Computed properties of La3AlO (Cmcm)

The starting structure is a calculated one from the Alexandria database (agm002363638).

The geometry is from r2SCAN (our DFT code, 500 eV cutoff) under symmetry constraints. Single-point runs followed with the hybrid HSE06 (our DFT code). Values from PBEsol (our DFT code) and the machine-learned potential SevenNet-l3i5 follow a separate relaxation.

Computing times, on virtual CPUs of a shared AMD EPYC server
Method | k-points | One run
r2SCAN (our DFT code) | 9×9×3 | 94 s on 1 CPU
r2SCAN (VASP) | 9×9×3 | not given
PBEsol (our DFT code) | 9×9×3 | 61 s on 1 CPU
MS-PBEl (VASP) | 9×9×3 | not given
r2SCAN (our DFT code, second run) | 9×9×3 | 55 s on 1 CPU
HSE06 (our DFT code) | 9×9×3 | 54 s on 8 CPUs
SevenNet-l3i5 | n/a | under 1 s on 1 CPU
One run is the wall time to compute the 10-atom cell from scratch, at fixed geometry with those k-points, plus any analysis of its bands, orbitals and charges, which differs between methods.

HSE06 tends to make a metal's bands too wide and its moments too large, so a GGA is often nearer to measurement. The density of states is a broadened average over interpolated bands, and can be 20% or more from the value at the Fermi level itself.

data_La3AlO
_symmetry_space_group_name_H-M 'Cmcm'
_symmetry_Int_Tables_number 63
_cell_length_a 3.873
_cell_length_b 13.056
_cell_length_c 10.237
_cell_angle_alpha 90
_cell_angle_beta 90
_cell_angle_gamma 90
loop_
_atom_site_label
_atom_site_fract_x
_atom_site_fract_y
_atom_site_fract_z
O1 0 0 0
Al1 0 0.2568 0.25
La1 0 0.0448 0.75
La2 0 0.6262 0.0454

At 0 K, PBEsol finds no imaginary vibration at the zone centre.

Formation energy (eV/atom): r2SCAN gives −1.368, PBEsol gives −1.276, SevenNet-l3i5 gives −1.316
Volume per atom (Å³): r2SCAN gives 25.88, PBEsol gives 24.65, SevenNet-l3i5 gives 25.45
Bulk modulus (GPa): PBEsol gives 61, SevenNet-l3i5 gives 66
Density of states at E_F (states/eV per atom): r2SCAN gives 0.84, HSE06 gives 0.65, PBEsol gives 0.89
Shear modulus (GPa): PBEsol gives 29, SevenNet-l3i5 gives 20
Debye temperature from elasticity (K): PBEsol gives 246, SevenNet-l3i5 gives 207
Highest phonon at Γ (cm⁻¹): PBEsol gives 310, SevenNet-l3i5 gives 266

It has no band gap in r2SCAN, and the states at the Fermi level are mainly La d. It has none in HSE06 either.

A sample of this composition has been made, with a cell that fits Pm-3m (Kirchner, 2006).